Relaxed structures: WMoO6

In WMoO6, every Mo atom was replaced by Cr or Re. Each began in the structure of WMoO6, and the atoms and the lattice relaxed within its symmetry.

WCrO6 (Cmmm), unstable to distortion according to a learned potential, relaxed in PBEsol (VASP):
{"group": "Cmmm", "cell": {"a": 7.189, "b": 12.409, "c": 7.429}, "sites": [["Cr", "2b", 0, 0.5, 0], ["Cr", "4f", 0.25, 0.25, 0.5], ["O", "4i", 0, 0.2048, 0], ["O", "4j", 0, 0.2194, 0.5], ["O", "4l", 0, 0.5, 0.2514], ["O", "8m", 0.25, 0.25, 0.2526], ["O", "8p", 0.1697, 0.3977, 0], ["O", "8q", 0.185, 0.3871, 0.5], ["W", "2c", 0, 0.5, 0.5], ["W", "4e", 0.25, 0.25, 0]]}

WReO6 (Cmmm), relaxed in PBEsol (VASP):
{"group": "Cmmm", "cell": {"a": 7.374, "b": 12.78, "c": 7.578}, "sites": [["O", "4i", 0, 0.2141, 0], ["O", "4j", 0, 0.2166, 0.5], ["O", "4l", 0, 0.5, 0.2491], ["O", "8m", 0.25, 0.25, 0.2512], ["O", "8p", 0.1763, 0.3938, 0], ["O", "8q", 0.1795, 0.3919, 0.5], ["Re", "2b", 0, 0.5, 0], ["Re", "4f", 0.25, 0.25, 0.5], ["W", "2c", 0, 0.5, 0.5], ["W", "4e", 0.25, 0.25, 0]]}

WReO6 (Cmmm), held on the lattice of WMoO6, relaxed in r2SCAN (VASP):
{"group": "Cmmm", "cell": {"a": 7.393, "b": 12.807, "c": 7.602}, "sites": [["O", "4i", 0, 0.2143, 0], ["O", "4j", 0, 0.2166, 0.5], ["O", "4l", 0, 0.5, 0.2492], ["O", "8m", 0.25, 0.25, 0.2512], ["O", "8p", 0.176, 0.3939, 0], ["O", "8q", 0.1793, 0.3917, 0.5], ["Re", "2b", 0, 0.5, 0], ["Re", "4f", 0.25, 0.25, 0.5], ["W", "2c", 0, 0.5, 0.5], ["W", "4e", 0.25, 0.25, 0]]}

WReO6 (Cmmm), held on the lattice of WMoO6, relaxed in PBEsol (VASP):
{"group": "Cmmm", "cell": {"a": 7.393, "b": 12.806, "c": 7.598}, "sites": [["O", "4i", 0, 0.2146, 0], ["O", "4j", 0, 0.2169, 0.5], ["O", "4l", 0, 0.5, 0.2491], ["O", "8m", 0.25, 0.25, 0.2513], ["O", "8p", 0.1758, 0.3936, 0], ["O", "8q", 0.1788, 0.3917, 0.5], ["Re", "2b", 0, 0.5, 0], ["Re", "4f", 0.25, 0.25, 0.5], ["W", "2c", 0, 0.5, 0.5], ["W", "4e", 0.25, 0.25, 0]]}
